Crystal record: Sn3Si3N8 (P-6)

This crystal was built from Ge3Si3N8 (P-6; itself made from Si3N4 by substitution) by replacing Ge by Sn.

Method
r2SCAN: meta-GGA DFT (VASP), gave the structure
HSE06: hybrid DFT (VASP), at the r2SCAN geometry
PBEsol: plane-wave DFT (GPAW), relaxed for itself

Computing times, on virtual CPUs of a shared Intel Xeon server
Method | k-points | One run
r2SCAN (VASP) | 4×4×8 | not given
PBEsol (GPAW) | 4×4×8 | 2.7 min on 4 CPUs
GLLB-SC (GPAW) | 4×4×8 | 3.8 min on 2 CPUs
HSE06 (VASP) | 2×2×5 | not given
One run is the wall time to compute the 14-atom cell from scratch, at fixed geometry with those k-points, plus any analysis of its bands, orbitals and charges, which differs between methods.

Structure
The crystal is hexagonal (P-6). Its primitive cell in POSCAR format:
Sn3Si3N8
1.0
4.1083 -7.1158 0
4.1083 7.1158 0
0 0 3.145
N Si Sn
8 3 3
Direct
0.6667 0.3333 0.5
0.3333 0.6667 0
0.322 0.9495 0.5
0.2821 0.2939 0
0.0118 0.7179 0
0.0505 0.3725 0.5
0.7061 0.9882 0
0.6275 0.678 0.5
0.1737 0.4265 0
0.2528 0.8263 0
0.5735 0.7472 0
0.3865 0.2285 0.5
0.7715 0.158 0.5
0.842 0.6135 0.5

Si has 4 N at 1.72 to 1.80 Å; Sn has 4 N at 1.99 to 2.08 Å.

Properties
Band gap (eV): r2SCAN gives 1.91, HSE06 gives 2.80, PBEsol gives 1.44
Formation energy (eV/atom): r2SCAN gives −0.471, PBEsol gives −0.397
Volume per atom (Å³): r2SCAN gives 13.13, PBEsol gives 13.10
Harmonic-mean electron mass (m_e): r2SCAN gives 0.298, PBEsol gives 0.282

In r2SCAN the gap is nearly direct; the valence edge is mainly N p; the conduction edge is mainly N s and Sn s.

Stability
At 0 K, the machine-learned potential PET-MAD-S 1.6+D3(BJ) finds it unstable, with imaginary vibration at the zone centre (down to 138i cm⁻¹).